Relaxed structures: Hf4Ti2SiGe3

A uniaxial stress strained Hf4Ti2SiGe3 along [100]. Positive strain is tensile. Indices refer to the conventional cell of the ordered crystal (Amm2). On the tetragonal axes of the simpler crystal in which Ge and Si aren't told apart, [100] is of the type <001>. The atoms and the rest of the lattice relaxed, so that the only stress is the imposed one.

Hf4Ti2SiGe3 (Amm2), relaxed in SOGGA (VASP):
{"group": "Amm2", "cell": {"a": 3.698, "b": 9.659, "c": 9.64}, "sites": [["Ge", "2b", 0.5, 0, 0.6293], ["Ge", "4e", 0.5, 0.1316, 0.0005], ["Hf", "2a", 0, 0, 0.1752], ["Hf", "2a", 0, 0, 0.8283], ["Hf", "4d", 0, 0.1705, 0.4969], ["Si", "2b", 0.5, 0, 0.3701], ["Ti", "4e", 0.5, 0.2483, 0.2511]]}

Hf4Ti2SiGe3 (Amm2), relaxed in r2SCAN+D3(BJ) (our DFT code):
{"group": "Amm2", "cell": {"a": 3.717, "b": 9.699, "c": 9.677}, "sites": [["Ge", "2b", 0.5, 0, 0.6292], ["Ge", "4e", 0.5, 0.1315, 0.0005], ["Hf", "2a", 0, 0, 0.1758], ["Hf", "2a", 0, 0, 0.8281], ["Hf", "4d", 0, 0.1706, 0.4967], ["Si", "2b", 0.5, 0, 0.3703], ["Ti", "4e", 0.5, 0.2482, 0.2512]]}

Hf4Ti2SiGe3 (Amm2), -2.4% uniaxial strain along [100], relaxed in r2SCAN (our DFT code):
{"group": "Amm2", "cell": {"a": 3.648, "b": 9.81, "c": 9.787}, "sites": [["Ge", "2b", 0.5, 0, 0.629], ["Ge", "4e", 0.5, 0.1313, 0.0006], ["Hf", "2a", 0, 0, 0.1754], ["Hf", "2a", 0, 0, 0.8283], ["Hf", "4d", 0, 0.1703, 0.4966], ["Si", "2b", 0.5, 0, 0.3706], ["Ti", "4e", 0.5, 0.2482, 0.2512]]}

Hf4Ti2SiGe3 (Amm2), -2.4% uniaxial strain along [100], relaxed in PBEsol (our DFT code):
{"group": "Amm2", "cell": {"a": 3.62, "b": 9.753, "c": 9.731}, "sites": [["Ge", "2b", 0.5, 0, 0.6294], ["Ge", "4e", 0.5, 0.1316, 0.0007], ["Hf", "2a", 0, 0, 0.1752], ["Hf", "2a", 0, 0, 0.8283], ["Hf", "4d", 0, 0.1704, 0.4967], ["Si", "2b", 0.5, 0, 0.3701], ["Ti", "4e", 0.5, 0.2483, 0.2511]]}

Hf4Ti2SiGe3 (Amm2), -2.4% uniaxial strain along [100], relaxed in SOGGA (VASP):
{"group": "Amm2", "cell": {"a": 3.609, "b": 9.732, "c": 9.711}, "sites": [["Ge", "2b", 0.5, 0, 0.6291], ["Ge", "4e", 0.5, 0.1314, 0.0006], ["Hf", "2a", 0, 0, 0.175], ["Hf", "2a", 0, 0, 0.8283], ["Hf", "4d", 0, 0.1705, 0.4969], ["Si", "2b", 0.5, 0, 0.3704], ["Ti", "4e", 0.5, 0.2484, 0.2511]]}

Hf4Ti2SiGe3 (Amm2), -2.4% uniaxial strain along [100], relaxed in HSE06 (our DFT code):
{"group": "Amm2", "cell": {"a": 3.654, "b": 9.797, "c": 9.779}, "sites": [["Ge", "2b", 0.5, 0, 0.6289], ["Ge", "4e", 0.5, 0.1311, 0.0006], ["Hf", "2a", 0, 0, 0.1755], ["Hf", "2a", 0, 0, 0.828], ["Hf", "4d", 0, 0.1707, 0.4968], ["Si", "2b", 0.5, 0, 0.3705], ["Ti", "4e", 0.5, 0.2483, 0.2512]]}

Hf4Ti2SiGe3 (Amm2), -1.2% uniaxial strain along [100], relaxed in r2SCAN (our DFT code):
{"group": "Amm2", "cell": {"a": 3.693, "b": 9.775, "c": 9.752}, "sites": [["Ge", "2b", 0.5, 0, 0.6291], ["Ge", "4e", 0.5, 0.1315, 0.0006], ["Hf", "2a", 0, 0, 0.1755], ["Hf", "2a", 0, 0, 0.8283], ["Hf", "4d", 0, 0.1704, 0.4966], ["Si", "2b", 0.5, 0, 0.3704], ["Ti", "4e", 0.5, 0.2482, 0.2512]]}

Hf4Ti2SiGe3 (Amm2), -1.2% uniaxial strain along [100], relaxed in PBEsol (our DFT code):
{"group": "Amm2", "cell": {"a": 3.665, "b": 9.716, "c": 9.694}, "sites": [["Ge", "2b", 0.5, 0, 0.6294], ["Ge", "4e", 0.5, 0.1317, 0.0006], ["Hf", "2a", 0, 0, 0.1753], ["Hf", "2a", 0, 0, 0.8283], ["Hf", "4d", 0, 0.1705, 0.4968], ["Si", "2b", 0.5, 0, 0.3701], ["Ti", "4e", 0.5, 0.2483, 0.2511]]}

Hf4Ti2SiGe3 (Amm2), -1.2% uniaxial strain along [100], relaxed in SOGGA (VASP):
{"group": "Amm2", "cell": {"a": 3.654, "b": 9.694, "c": 9.674}, "sites": [["Ge", "2b", 0.5, 0, 0.6292], ["Ge", "4e", 0.5, 0.1314, 0.0005], ["Hf", "2a", 0, 0, 0.175], ["Hf", "2a", 0, 0, 0.8283], ["Hf", "4d", 0, 0.1705, 0.497], ["Si", "2b", 0.5, 0, 0.3703], ["Ti", "4e", 0.5, 0.2484, 0.2511]]}

Hf4Ti2SiGe3 (Amm2), -1.2% uniaxial strain along [100], relaxed in HSE06 (our DFT code):
{"group": "Amm2", "cell": {"a": 3.699, "b": 9.764, "c": 9.748}, "sites": [["Ge", "2b", 0.5, 0, 0.6291], ["Ge", "4e", 0.5, 0.1314, 0.0006], ["Hf", "2a", 0, 0, 0.1755], ["Hf", "2a", 0, 0, 0.8281], ["Hf", "4d", 0, 0.1707, 0.4968], ["Si", "2b", 0.5, 0, 0.3702], ["Ti", "4e", 0.5, 0.2483, 0.2512]]}

Hf4Ti2SiGe3 (Amm2), +1.2% uniaxial strain along [100], relaxed in r2SCAN (our DFT code):
{"group": "Amm2", "cell": {"a": 3.783, "b": 9.711, "c": 9.689}, "sites": [["Ge", "2b", 0.5, 0, 0.6295], ["Ge", "4e", 0.5, 0.1319, 0.0005], ["Hf", "2a", 0, 0, 0.176], ["Hf", "2a", 0, 0, 0.8281], ["Hf", "4d", 0, 0.1705, 0.4965], ["Si", "2b", 0.5, 0, 0.3699], ["Ti", "4e", 0.5, 0.2481, 0.2512]]}

Hf4Ti2SiGe3 (Amm2), +1.2% uniaxial strain along [100], relaxed in PBEsol (our DFT code):
{"group": "Amm2", "cell": {"a": 3.754, "b": 9.648, "c": 9.629}, "sites": [["Ge", "2b", 0.5, 0, 0.6298], ["Ge", "4e", 0.5, 0.1321, 0.0005], ["Hf", "2a", 0, 0, 0.1757], ["Hf", "2a", 0, 0, 0.8282], ["Hf", "4d", 0, 0.1706, 0.4967], ["Si", "2b", 0.5, 0, 0.3696], ["Ti", "4e", 0.5, 0.2483, 0.2511]]}

Hf4Ti2SiGe3 (Amm2), +1.2% uniaxial strain along [100], relaxed in SOGGA (VASP):
{"group": "Amm2", "cell": {"a": 3.742, "b": 9.626, "c": 9.608}, "sites": [["Ge", "2b", 0.5, 0, 0.6296], ["Ge", "4e", 0.5, 0.1318, 0.0005], ["Hf", "2a", 0, 0, 0.1754], ["Hf", "2a", 0, 0, 0.8282], ["Hf", "4d", 0, 0.1706, 0.4969], ["Si", "2b", 0.5, 0, 0.3699], ["Ti", "4e", 0.5, 0.2483, 0.2511]]}

Hf4Ti2SiGe3 (Amm2), +1.2% uniaxial strain along [100], relaxed in HSE06 (our DFT code):
{"group": "Amm2", "cell": {"a": 3.789, "b": 9.702, "c": 9.685}, "sites": [["Ge", "2b", 0.5, 0, 0.6296], ["Ge", "4e", 0.5, 0.1319, 0.0005], ["Hf", "2a", 0, 0, 0.176], ["Hf", "2a", 0, 0, 0.8279], ["Hf", "4d", 0, 0.1708, 0.4967], ["Si", "2b", 0.5, 0, 0.3696], ["Ti", "4e", 0.5, 0.2482, 0.2512]]}

Hf4Ti2SiGe3 (Amm2), +2.4% uniaxial strain along [100], relaxed in r2SCAN (our DFT code):
{"group": "Amm2", "cell": {"a": 3.827, "b": 9.679, "c": 9.658}, "sites": [["Ge", "2b", 0.5, 0, 0.6297], ["Ge", "4e", 0.5, 0.1321, 0.0004], ["Hf", "2a", 0, 0, 0.1765], ["Hf", "2a", 0, 0, 0.8279], ["Hf", "4d", 0, 0.1707, 0.4965], ["Si", "2b", 0.5, 0, 0.3697], ["Ti", "4e", 0.5, 0.2481, 0.2512]]}

Hf4Ti2SiGe3 (Amm2), +2.4% uniaxial strain along [100], relaxed in PBEsol (our DFT code):
{"group": "Amm2", "cell": {"a": 3.798, "b": 9.616, "c": 9.598}, "sites": [["Ge", "2b", 0.5, 0, 0.63], ["Ge", "4e", 0.5, 0.1323, 0.0005], ["Hf", "2a", 0, 0, 0.176], ["Hf", "2a", 0, 0, 0.828], ["Hf", "4d", 0, 0.1707, 0.4967], ["Si", "2b", 0.5, 0, 0.3694], ["Ti", "4e", 0.5, 0.2482, 0.2511]]}

Hf4Ti2SiGe3 (Amm2), +2.4% uniaxial strain along [100], relaxed in SOGGA (VASP):
{"group": "Amm2", "cell": {"a": 3.787, "b": 9.594, "c": 9.578}, "sites": [["Ge", "2b", 0.5, 0, 0.6298], ["Ge", "4e", 0.5, 0.132, 0.0004], ["Hf", "2a", 0, 0, 0.1758], ["Hf", "2a", 0, 0, 0.828], ["Hf", "4d", 0, 0.1708, 0.4968], ["Si", "2b", 0.5, 0, 0.3696], ["Ti", "4e", 0.5, 0.2483, 0.2511]]}

Hf4Ti2SiGe3 (Amm2), +2.4% uniaxial strain along [100], relaxed in r2SCAN+D3(BJ) (our DFT code):
{"group": "Amm2", "cell": {"a": 3.807, "b": 9.637, "c": 9.615}, "sites": [["Ge", "2b", 0.5, 0, 0.6296], ["Ge", "4e", 0.5, 0.1319, 0.0004], ["Hf", "2a", 0, 0, 0.1764], ["Hf", "2a", 0, 0, 0.8278], ["Hf", "4d", 0, 0.1708, 0.4966], ["Si", "2b", 0.5, 0, 0.3698], ["Ti", "4e", 0.5, 0.2482, 0.2512]]}

Hf4Ti2SiGe3 (Amm2), +2.4% uniaxial strain along [100], relaxed in HSE06 (our DFT code):
{"group": "Amm2", "cell": {"a": 3.834, "b": 9.672, "c": 9.654}, "sites": [["Ge", "2b", 0.5, 0, 0.6298], ["Ge", "4e", 0.5, 0.1322, 0.0004], ["Hf", "2a", 0, 0, 0.1764], ["Hf", "2a", 0, 0, 0.8277], ["Hf", "4d", 0, 0.171, 0.4966], ["Si", "2b", 0.5, 0, 0.3693], ["Ti", "4e", 0.5, 0.2481, 0.2513]]}

Hf4Ti2SiGe3 (Amm2), +2.4% uniaxial strain along [100], other dimensions held, relaxed in r2SCAN (our DFT code):
{"group": "Amm2", "cell": {"a": 3.827, "b": 9.742, "c": 9.72}, "sites": [["Ge", "2b", 0.5, 0, 0.6298], ["Ge", "4e", 0.5, 0.1322, 0.0004], ["Hf", "2a", 0, 0, 0.1763], ["Hf", "2a", 0, 0, 0.8282], ["Hf", "4d", 0, 0.1705, 0.4964], ["Si", "2b", 0.5, 0, 0.3696], ["Ti", "4e", 0.5, 0.2481, 0.2512]]}

Hf4Ti2SiGe3 (Amm2), +2.4% uniaxial strain along [100], other dimensions held, relaxed in PBEsol (our DFT code):
{"group": "Amm2", "cell": {"a": 3.798, "b": 9.68, "c": 9.66}, "sites": [["Ge", "2b", 0.5, 0, 0.6301], ["Ge", "4e", 0.5, 0.1324, 0.0005], ["Hf", "2a", 0, 0, 0.1758], ["Hf", "2a", 0, 0, 0.8283], ["Hf", "4d", 0, 0.1705, 0.4966], ["Si", "2b", 0.5, 0, 0.3693], ["Ti", "4e", 0.5, 0.2482, 0.2512]]}

Hf4Ti2SiGe3 (Amm2), +2.4% uniaxial strain along [100], other dimensions held, relaxed in SOGGA (VASP):
{"group": "Amm2", "cell": {"a": 3.787, "b": 9.659, "c": 9.64}, "sites": [["Ge", "2b", 0.5, 0, 0.6299], ["Ge", "4e", 0.5, 0.1321, 0.0004], ["Hf", "2a", 0, 0, 0.1756], ["Hf", "2a", 0, 0, 0.8283], ["Hf", "4d", 0, 0.1705, 0.4968], ["Si", "2b", 0.5, 0, 0.3696], ["Ti", "4e", 0.5, 0.2483, 0.2511]]}

Hf4Ti2SiGe3 (Amm2), +2.4% uniaxial strain along [100], other dimensions held, relaxed in HSE06 (our DFT code):
{"group": "Amm2", "cell": {"a": 3.834, "b": 9.733, "c": 9.716}, "sites": [["Ge", "2b", 0.5, 0, 0.6299], ["Ge", "4e", 0.5, 0.1322, 0.0004], ["Hf", "2a", 0, 0, 0.1762], ["Hf", "2a", 0, 0, 0.8279], ["Hf", "4d", 0, 0.1708, 0.4966], ["Si", "2b", 0.5, 0, 0.3693], ["Ti", "4e", 0.5, 0.2481, 0.2513]]}
